Relaxed structures: MgCd4S5

In MgCd4S5, every S atom was replaced by Se or Te. Each began in the structure of MgCd4S5, and the atoms and the lattice relaxed within its symmetry.

MgCd4S5 (I-4m2), relaxed in LDA (Quantum ESPRESSO):
{"group": "I-4m2", "cell": {"a": 4.063, "c": 28.516}, "sites": [["Cd", "4e", 0, 0, 0.1992], ["Cd", "4e", 0, 0, 0.4026], ["Mg", "2a", 0, 0, 0], ["S", "2c", 0, 0.5, 0.25], ["S", "4f", 0, 0.5, 0.0465], ["S", "4f", 0, 0.5, 0.6483]]}

MgCd4S5 (I-4m2), relaxed in WC (SIESTA):
{"group": "I-4m2", "cell": {"a": 4.12, "c": 28.918}, "sites": [["Cd", "4e", 0, 0, 0.1993], ["Cd", "4e", 0, 0, 0.4021], ["Mg", "2a", 0, 0, 0], ["S", "2c", 0, 0.5, 0.25], ["S", "4f", 0, 0.5, 0.0469], ["S", "4f", 0, 0.5, 0.6486]]}

MgCd4Se5 (I-4m2), relaxed in r2SCAN (VASP):
{"group": "I-4m2", "cell": {"a": 4.318, "c": 30.404}, "sites": [["Cd", "4e", 0, 0, 0.1991], ["Cd", "4e", 0, 0, 0.4026], ["Mg", "2a", 0, 0, 0], ["Se", "2c", 0, 0.5, 0.25], ["Se", "4f", 0, 0.5, 0.0463], ["Se", "4f", 0, 0.5, 0.6483]]}

MgCd4Se5 (I-4m2), relaxed in LDA (Quantum ESPRESSO):
{"group": "I-4m2", "cell": {"a": 4.244, "c": 29.791}, "sites": [["Cd", "4e", 0, 0, 0.1993], ["Cd", "4e", 0, 0, 0.402], ["Mg", "2a", 0, 0, 0], ["Se", "2c", 0, 0.5, 0.25], ["Se", "4f", 0, 0.5, 0.0472], ["Se", "4f", 0, 0.5, 0.6487]]}

MgCd4Se5 (I-4m2), relaxed in WC (SIESTA):
{"group": "I-4m2", "cell": {"a": 4.306, "c": 30.252}, "sites": [["Cd", "4e", 0, 0, 0.1994], ["Cd", "4e", 0, 0, 0.4016], ["Mg", "2a", 0, 0, 0], ["Se", "2c", 0, 0.5, 0.25], ["Se", "4f", 0, 0.5, 0.0475], ["Se", "4f", 0, 0.5, 0.6489]]}

MgCd4Te5 (I-4m2), relaxed in r2SCAN (VASP):
{"group": "I-4m2", "cell": {"a": 4.633, "c": 32.57}, "sites": [["Cd", "4e", 0, 0, 0.1996], ["Cd", "4e", 0, 0, 0.4012], ["Mg", "2a", 0, 0, 0], ["Te", "2c", 0, 0.5, 0.25], ["Te", "4f", 0, 0.5, 0.0481], ["Te", "4f", 0, 0.5, 0.6492]]}

MgCd4Te5 (I-4m2), relaxed in LDA (Quantum ESPRESSO):
{"group": "I-4m2", "cell": {"a": 4.548, "c": 31.887}, "sites": [["Cd", "4e", 0, 0, 0.1998], ["Cd", "4e", 0, 0, 0.4007], ["Mg", "2a", 0, 0, 0], ["Te", "2c", 0, 0.5, 0.25], ["Te", "4f", 0, 0.5, 0.0488], ["Te", "4f", 0, 0.5, 0.6495]]}

MgCd4Te5 (I-4m2), relaxed in WC (SIESTA):
{"group": "I-4m2", "cell": {"a": 4.607, "c": 32.329}, "sites": [["Cd", "4e", 0, 0, 0.1998], ["Cd", "4e", 0, 0, 0.4004], ["Mg", "2a", 0, 0, 0], ["Te", "2c", 0, 0.5, 0.25], ["Te", "4f", 0, 0.5, 0.0492], ["Te", "4f", 0, 0.5, 0.6497]]}

MgCd4Se5 (I-4m2), held on the lattice of MgCd4S5, relaxed in r2SCAN (VASP):
{"group": "I-4m2", "cell": {"a": 4.132, "c": 29.108}, "sites": [["Cd", "4e", 0, 0, 0.1989], ["Cd", "4e", 0, 0, 0.4033], ["Mg", "2a", 0, 0, 0], ["Se", "2c", 0, 0.5, 0.25], ["Se", "4f", 0, 0.5, 0.0454], ["Se", "4f", 0, 0.5, 0.6478]]}

MgCd4Se5 (I-4m2), held on the lattice of MgCd4S5, relaxed in PBEsol (VASP):
{"group": "I-4m2", "cell": {"a": 4.106, "c": 28.851}, "sites": [["Cd", "4e", 0, 0, 0.199], ["Cd", "4e", 0, 0, 0.4029], ["Mg", "2a", 0, 0, 0], ["Se", "2c", 0, 0.5, 0.25], ["Se", "4f", 0, 0.5, 0.046], ["Se", "4f", 0, 0.5, 0.6481]]}

MgCd4Se5 (I-4m2), held on the lattice of MgCd4S5, relaxed in LDA (Quantum ESPRESSO):
{"group": "I-4m2", "cell": {"a": 4.062, "c": 28.517}, "sites": [["Cd", "4e", 0, 0, 0.199], ["Cd", "4e", 0, 0, 0.4029], ["Mg", "2a", 0, 0, 0], ["Se", "2c", 0, 0.5, 0.25], ["Se", "4f", 0, 0.5, 0.0459], ["Se", "4f", 0, 0.5, 0.6481]]}

MgCd4Se5 (I-4m2), held on the lattice of MgCd4S5, relaxed in WC (SIESTA):
{"group": "I-4m2", "cell": {"a": 4.12, "c": 28.918}, "sites": [["Cd", "4e", 0, 0, 0.1991], ["Cd", "4e", 0, 0, 0.4027], ["Mg", "2a", 0, 0, 0], ["Se", "2c", 0, 0.5, 0.25], ["Se", "4f", 0, 0.5, 0.0462], ["Se", "4f", 0, 0.5, 0.6482]]}
